Relaxed structures: Ta2Nb2P3N

The amount of Si in Ta2Nb2P3N was varied, by putting it in place of one P atom (next to 2 Nb and 4 Ta) in cells of 32 and 16 atoms. In each cell the atoms and the lattice relaxed.

Si substituting for P (next to 2 Nb and 4 Ta) in Ta2Nb2P3N (C2), 8.33% Si, relaxed in PBEsol (VASP):
32
Lattice="-4.8819 1.5917 5.552 4.8819 -1.5917 5.552 6.5197 6.3984 0" pbc="T T T"
Ta 1.63 1.6 0.059
Ta 4.89 4.799 0.076
P 0.006 -0.002 0.941
P 3.254 3.201 0.941
Nb 3.261 1.519 2.697
Nb -0.001 1.68 2.697
Nb 6.525 4.726 2.706
Nb 3.254 4.872 2.706
P 1.585 0.008 3.721
P 1.675 3.192 3.721
P 4.84 3.201 3.707
P 4.94 6.397 3.707
Ta 3.28 -0.005 5.59
Ta -0.02 3.204 5.59
Ta 3.271 3.219 5.615
Ta 6.514 3.202 5.604
Ta 3.265 6.395 5.604
Ta 6.509 6.379 5.615
N -1.641 1.597 6.451
Si 1.63 1.6 6.49
N 4.901 1.602 6.451
N 1.637 4.819 6.461
P 4.89 4.799 6.504
N 8.142 4.779 6.461
Nb 1.625 -0.111 8.256
Nb 4.885 3.114 8.256
Nb 1.635 3.31 8.256
Nb 4.895 6.484 8.256
P 0.069 1.609 9.234
P 3.191 1.591 9.234
P 3.316 4.815 9.264
P 6.463 4.783 9.264

Si substituting for P (next to 2 Nb and 4 Ta) in Ta2Nb2P3N (C2), 16.7% Si, relaxed in PBEsol (VASP):
16
Lattice="1.6321 1.6112 5.5513 0.0073 6.4274 0.0028 -6.5084 -0.0074 -0.0037" pbc="T T T"
Ta -1.618 1.586 0.04
Ta -4.892 4.826 0.047
Ta -4.894 1.591 0.058
Ta -1.612 4.84 0.071
Si -3.25 3.208 0.944
N 0.007 3.213 0.905
N -3.234 6.427 0.912
P 0.01 6.431 0.955
Nb -3.247 1.499 2.705
Nb -0.001 1.699 2.695
Nb 0.005 4.731 2.698
Nb -3.245 4.924 2.703
P -4.815 3.22 3.68
P -1.683 3.208 3.7
P -4.931 6.411 3.702
P -1.56 6.43 3.724
